Relaxed structures: Sr5As3

In Sr5As3, one As atom in 12 was replaced by Si or Ge. All runs used one cell of 32 atoms, in which the atoms and the lattice relaxed.

Sr5As3 (P63/mcm), relaxed in r2SCAN:
{"group": "P6_3/mcm", "cell": {"a": 9.015, "c": 7.288}, "sites": [["As", "6g", 0, 0.3908, 0.25], ["Sr", "4d", "1/3", "2/3", 0], ["Sr", "6g", 0, 0.2575, 0.75]]}

Sr5As3 (P63/mcm), relaxed in PBEsol:
{"group": "P6_3/mcm", "cell": {"a": 8.929, "c": 7.147}, "sites": [["As", "6g", 0, 0.3912, 0.75], ["Sr", "4d", "1/3", "2/3", 0], ["Sr", "6g", 0, 0.2572, 0.25]]}

Sr5As3 (P63/mcm), relaxed in r2SCAN+D3(BJ)-ATM:
{"group": "P6_3/mcm", "cell": {"a": 8.984, "c": 7.207}, "sites": [["As", "6g", 0, 0.3904, 0.75], ["Sr", "4d", "1/3", "2/3", 0], ["Sr", "6g", 0, 0.2574, 0.25]]}

Sr5As3 (P63/mcm), relaxed in HISS:
{"group": "P6_3/mcm", "cell": {"a": 8.993, "c": 7.309}, "sites": [["As", "6g", 0, 0.3909, 0.75], ["Sr", "4d", "1/3", "2/3", 0], ["Sr", "6g", 0, 0.2578, 0.25]]}

Sr5As3 (P63/mcm), relaxed in HSE06:
{"group": "P6_3/mcm", "cell": {"a": 9.013, "c": 7.303}, "sites": [["As", "6g", 0, 0.391, 0.75], ["Sr", "4d", "1/3", "2/3", 0], ["Sr", "6g", 0, 0.2574, 0.25]]}

Si substituting for As in Sr5As3 (P63/mcm), 1 in 12, relaxed in r2SCAN:
{"group": "Amm2", "cell": {"a": 14.534, "b": 15.683, "c": 9.038}, "sites": [["As", "2a", 0, 0, 0.6087], ["As", "4c", 0.2493, 0, 0.3863], ["As", "4d", 0, 0.1949, 0.1944], ["As", "4e", 0.5, 0.1914, 0.1919], ["As", "8f", 0.2489, 0.1946, 0.8061], ["Si", "2b", 0.5, 0, 0.619], ["Sr", "2a", 0, 0, 0.2573], ["Sr", "2b", 0.5, 0, 0.2683], ["Sr", "4c", 0.2562, 0, 0.7384], ["Sr", "4d", 0, 0.1289, 0.87], ["Sr", "4e", 0.5, 0.1342, 0.8664], ["Sr", "8f", 0.1247, 0.1655, 0.5008], ["Sr", "8f", 0.2462, 0.131, 0.1302], ["Sr", "8f", 0.3751, 0.1663, 0.5008]]}

Si substituting for As in Sr5As3 (P63/mcm), 1 in 12, relaxed in PBEsol:
{"group": "Amm2", "cell": {"a": 14.251, "b": 15.527, "c": 8.953}, "sites": [["As", "2a", 0, 0, 0.6092], ["As", "4c", 0.2487, 0, 0.387], ["As", "4d", 0, 0.1948, 0.1943], ["As", "4e", 0.5, 0.1928, 0.1931], ["As", "8f", 0.2484, 0.1948, 0.806], ["Si", "2b", 0.5, 0, 0.6153], ["Sr", "2a", 0, 0, 0.2582], ["Sr", "2b", 0.5, 0, 0.2652], ["Sr", "4c", 0.2557, 0, 0.7388], ["Sr", "4d", 0, 0.1295, 0.8697], ["Sr", "4e", 0.5, 0.1325, 0.8678], ["Sr", "8f", 0.1249, 0.1658, 0.5004], ["Sr", "8f", 0.2481, 0.1308, 0.1302], ["Sr", "8f", 0.3754, 0.1662, 0.5011]]}

Si substituting for As in Sr5As3 (P63/mcm), 1 in 12, relaxed in r2SCAN+D3(BJ)-ATM:
{"group": "Amm2", "cell": {"a": 14.375, "b": 15.629, "c": 9.007}, "sites": [["As", "2a", 0, 0, 0.609], ["As", "4c", 0.2493, 0, 0.3861], ["As", "4d", 0, 0.1947, 0.1942], ["As", "4e", 0.5, 0.1913, 0.1919], ["As", "8f", 0.2488, 0.1945, 0.8063], ["Si", "2b", 0.5, 0, 0.6191], ["Sr", "2a", 0, 0, 0.2571], ["Sr", "2b", 0.5, 0, 0.268], ["Sr", "4c", 0.2555, 0, 0.7386], ["Sr", "4d", 0, 0.1289, 0.8701], ["Sr", "4e", 0.5, 0.134, 0.8666], ["Sr", "8f", 0.1247, 0.1656, 0.5005], ["Sr", "8f", 0.2466, 0.1309, 0.1301], ["Sr", "8f", 0.375, 0.1662, 0.501]]}

Si substituting for As in Sr5As3 (P63/mcm), 1 in 12, relaxed in HISS:
{"group": "Amm2", "cell": {"a": 14.576, "b": 15.643, "c": 9.017}, "sites": [["As", "2a", 0, 0, 0.607], ["As", "4c", 0.2503, 0, 0.3866], ["As", "4d", 0, 0.1957, 0.1953], ["As", "4e", 0.5, 0.1899, 0.1901], ["As", "8f", 0.2497, 0.1949, 0.8061], ["Si", "2b", 0.5, 0, 0.622], ["Sr", "2a", 0, 0, 0.2555], ["Sr", "2b", 0.5, 0, 0.2721], ["Sr", "4c", 0.2563, 0, 0.7385], ["Sr", "4d", 0, 0.1279, 0.871], ["Sr", "4e", 0.5, 0.1359, 0.8641], ["Sr", "8f", 0.1243, 0.1652, 0.5012], ["Sr", "8f", 0.2439, 0.131, 0.1302], ["Sr", "8f", 0.3747, 0.1666, 0.5005]]}

Si substituting for As in Sr5As3 (P63/mcm), 1 in 12, relaxed in HSE06:
{"group": "Amm2", "cell": {"a": 14.563, "b": 15.678, "c": 9.038}, "sites": [["As", "2a", 0, 0, 0.6075], ["As", "4c", 0.2498, 0, 0.3867], ["As", "4d", 0, 0.1955, 0.1951], ["As", "4e", 0.5, 0.1906, 0.1909], ["As", "8f", 0.2494, 0.1949, 0.8061], ["Si", "2b", 0.5, 0, 0.6204], ["Sr", "2a", 0, 0, 0.2559], ["Sr", "2b", 0.5, 0, 0.2704], ["Sr", "4c", 0.256, 0, 0.7388], ["Sr", "4d", 0, 0.1282, 0.8708], ["Sr", "4e", 0.5, 0.1349, 0.8651], ["Sr", "8f", 0.1245, 0.1654, 0.501], ["Sr", "8f", 0.2451, 0.1308, 0.13], ["Sr", "8f", 0.3748, 0.1664, 0.5007]]}

Ge substituting for As in Sr5As3 (P63/mcm), 1 in 12, relaxed in r2SCAN:
{"group": "Amm2", "cell": {"a": 14.544, "b": 15.689, "c": 9.037}, "sites": [["As", "2a", 0, 0, 0.6086], ["As", "4c", 0.2492, 0, 0.3864], ["As", "4d", 0, 0.1949, 0.1945], ["As", "4e", 0.5, 0.1914, 0.1921], ["As", "8f", 0.2488, 0.1947, 0.8061], ["Ge", "2b", 0.5, 0, 0.6194], ["Sr", "2a", 0, 0, 0.2571], ["Sr", "2b", 0.5, 0, 0.2682], ["Sr", "4c", 0.2553, 0, 0.7385], ["Sr", "4d", 0, 0.1289, 0.8701], ["Sr", "4e", 0.5, 0.1344, 0.8666], ["Sr", "8f", 0.1246, 0.1655, 0.5007], ["Sr", "8f", 0.2458, 0.1309, 0.1301], ["Sr", "8f", 0.3748, 0.1666, 0.5008]]}

Ge substituting for As in Sr5As3 (P63/mcm), 1 in 12, relaxed in PBEsol:
{"group": "Amm2", "cell": {"a": 14.262, "b": 15.536, "c": 8.952}, "sites": [["As", "2a", 0, 0, 0.6093], ["As", "4c", 0.2486, 0, 0.3871], ["As", "4d", 0, 0.1948, 0.1944], ["As", "4e", 0.5, 0.1928, 0.1932], ["As", "8f", 0.2482, 0.1948, 0.8059], ["Ge", "2b", 0.5, 0, 0.6154], ["Sr", "2a", 0, 0, 0.2581], ["Sr", "2b", 0.5, 0, 0.2647], ["Sr", "4c", 0.2545, 0, 0.739], ["Sr", "4d", 0, 0.1294, 0.8698], ["Sr", "4e", 0.5, 0.1327, 0.868], ["Sr", "8f", 0.1248, 0.1658, 0.5003], ["Sr", "8f", 0.2476, 0.1307, 0.1301], ["Sr", "8f", 0.3751, 0.1665, 0.501]]}

Ge substituting for As in Sr5As3 (P63/mcm), 1 in 12, relaxed in r2SCAN+D3(BJ)-ATM:
{"group": "Amm2", "cell": {"a": 14.384, "b": 15.635, "c": 9.005}, "sites": [["As", "2a", 0, 0, 0.609], ["As", "4c", 0.2492, 0, 0.3861], ["As", "4d", 0, 0.1948, 0.1943], ["As", "4e", 0.5, 0.1913, 0.192], ["As", "8f", 0.2487, 0.1946, 0.8062], ["Ge", "2b", 0.5, 0, 0.6194], ["Sr", "2a", 0, 0, 0.2569], ["Sr", "2b", 0.5, 0, 0.2679], ["Sr", "4c", 0.2547, 0, 0.7388], ["Sr", "4d", 0, 0.1288, 0.8702], ["Sr", "4e", 0.5, 0.1342, 0.8668], ["Sr", "8f", 0.1246, 0.1657, 0.5004], ["Sr", "8f", 0.2463, 0.1308, 0.13], ["Sr", "8f", 0.3748, 0.1665, 0.501]]}

Ge substituting for As in Sr5As3 (P63/mcm), 1 in 12, relaxed in HISS:
{"group": "Amm2", "cell": {"a": 14.589, "b": 15.653, "c": 9.017}, "sites": [["As", "2a", 0, 0, 0.607], ["As", "4c", 0.2501, 0, 0.3865], ["As", "4d", 0, 0.1957, 0.1954], ["As", "4e", 0.5, 0.19, 0.1904], ["As", "8f", 0.2495, 0.195, 0.8061], ["Ge", "2b", 0.5, 0, 0.6223], ["Sr", "2a", 0, 0, 0.2553], ["Sr", "2b", 0.5, 0, 0.2716], ["Sr", "4c", 0.2552, 0, 0.7386], ["Sr", "4d", 0, 0.1278, 0.8711], ["Sr", "4e", 0.5, 0.1362, 0.8645], ["Sr", "8f", 0.1242, 0.1652, 0.5011], ["Sr", "8f", 0.2433, 0.1309, 0.1301], ["Sr", "8f", 0.3743, 0.1669, 0.5004]]}

Ge substituting for As in Sr5As3 (P63/mcm), 1 in 12, relaxed in HSE06:
{"group": "Amm2", "cell": {"a": 14.576, "b": 15.689, "c": 9.038}, "sites": [["As", "2a", 0, 0, 0.6076], ["As", "4c", 0.2497, 0, 0.3867], ["As", "4d", 0, 0.1955, 0.1952], ["As", "4e", 0.5, 0.1907, 0.1911], ["As", "8f", 0.2492, 0.195, 0.806], ["Ge", "2b", 0.5, 0, 0.6207], ["Sr", "2a", 0, 0, 0.2558], ["Sr", "2b", 0.5, 0, 0.2697], ["Sr", "4c", 0.255, 0, 0.7389], ["Sr", "4d", 0, 0.1281, 0.8709], ["Sr", "4e", 0.5, 0.1353, 0.8655], ["Sr", "8f", 0.1243, 0.1654, 0.5009], ["Sr", "8f", 0.2445, 0.1307, 0.13], ["Sr", "8f", 0.3745, 0.1668, 0.5005]]}
